Crystal record: Ba2SiGeF12 (C2/m)

This crystal was built from Ba2PbGeF12 (C2/m; itself made from BaGeF6 by substitution) by replacing Pb by Si.

The geometry is from PBEsol (GPAW, 600 eV cutoff) under symmetry constraints. Single-point runs followed with the hybrid HSE06@PBE (GPAW). Values from the machine-learned potential PET-MAD-S 1.6 follow a separate relaxation.

Computing times, on virtual CPUs of a shared server
Method | k-points | One run
PBEsol (GPAW) | 6×6×3 | 3.5 min on 4 CPUs
HSE06@PBE (GPAW) | 3×3×2 | 2.3 min on 4 CPUs
PET-MAD-S 1.6 | n/a | under 1 s on 1 CPU
One run is the wall time to compute the 16-atom cell from scratch, at fixed geometry with those k-points, plus any analysis of its bands, orbitals and charges, which differs between methods.

Monoclinic, C2/m (No. 12), with a = 6.293 Å, b = 7.284 Å, c = 9.631 Å, β = 102.9°
F 8j (0.097, 0.173, 0.636), 8j (0.091, 0.165, 0.126), 4i (0.271, 0, 0.464), 4i (0.746, 0, 0.039)
Ge 2c (0, 0, 1/2)
Ba 4i (0.499, 0, 0.245)
Si 2a (0, 0, 0)

Si has 6 F at 1.71 to 1.72 Å; Ge has 6 F at 1.82 Å.

At 0 K, PET-MAD-S 1.6 finds it unstable, with imaginary vibration at the zone centre (down to 49i cm⁻¹).

Property | Method and value
Band gap (eV) | PBEsol gives 6.03, HSE06@PBE gives 8.53
Formation energy (eV/atom) | PBEsol gives −3.320, PET-MAD-S 1.6 gives −3.630
Volume per atom (Å³) | PBEsol gives 13.45, PET-MAD-S 1.6 gives 13.46
Harmonic-mean electron mass (m_e) | PBEsol gives 0.903
Harmonic-mean hole mass (m_e) | PBEsol gives 3.46

In PBEsol the gap is direct; the valence edge is mainly F p; the conduction edge is mainly Ge s and F p. Local-orbital BLYP in the program SIESTA disagrees on the volume per atom, giving 14.68 Å³.